Relaxed structures: ZnGeO3

One point defect at a time was put into ZnGeO3: Zn vacancy; Zn-on-Ge antisite. The perfect cell has 40 atoms. Its lattice was held, and the atoms relaxed.

A neutral Zn vacancy in ZnGeO3 (R-3), 40-atom cell, spin-polarized, relaxed in PBEsol:
{"group": "R3", "cell": {"a": 9.963, "c": 13.829}, "sites": [["Ge", "3a", 0, 0, 0.1538], ["Ge", "3a", 0, 0, 0.8378], ["Ge", "9b", 0.0013, 0.5032, 0.1565], ["Ge", "9b", 0.1666, 0.8333, 0.1796], ["O", "9b", 0.0079, 0.3192, 0.5797], ["O", "9b", 0.0099, 0.8146, 0.5756], ["O", "9b", 0.012, 0.8552, 0.2436], ["O", "9b", 0.0164, 0.1756, 0.0908], ["O", "9b", 0.021, 0.6772, 0.0868], ["O", "9b", 0.1547, 0.479, 0.0912], ["O", "9b", 0.1647, 0.0181, 0.7598], ["O", "9b", 0.1713, 0.1542, 0.9093], ["Zn", "3a", 0, 0, 0.3679], ["Zn", "9b", 0.0024, 0.5015, 0.6348], ["Zn", "9b", 0.0182, 0.5096, 0.3617]]}

A neutral Zn-on-Ge antisite in ZnGeO3 (R-3), 40-atom cell, spin-polarized, relaxed in PBEsol:
{"group": "R3", "cell": {"a": 9.963, "c": 13.829}, "sites": [["Ge", "3a", 0, 0, 0.1556], ["Ge", "9b", 0.0001, 0.4983, 0.1556], ["Ge", "9b", 0.1653, 0.8315, 0.1766], ["O", "9b", 0.0049, 0.3187, 0.5758], ["O", "9b", 0.0078, 0.8234, 0.5764], ["O", "9b", 0.0134, 0.8549, 0.2431], ["O", "9b", 0.0212, 0.6728, 0.0904], ["O", "9b", 0.0238, 0.175, 0.0889], ["O", "9b", 0.1541, 0.4783, 0.0891], ["O", "9b", 0.1636, 0.0118, 0.7543], ["O", "9b", 0.1743, 0.6962, 0.5821], ["Zn", "3a", 0, 0, 0.3676], ["Zn", "3a", 0, 0, 0.6411], ["Zn", "3a", 0, 0, 0.8485], ["Zn", "9b", 0.1663, 0.3334, 0.9641], ["Zn", "9b", 0.1674, 0.8306, 0.6993]]}
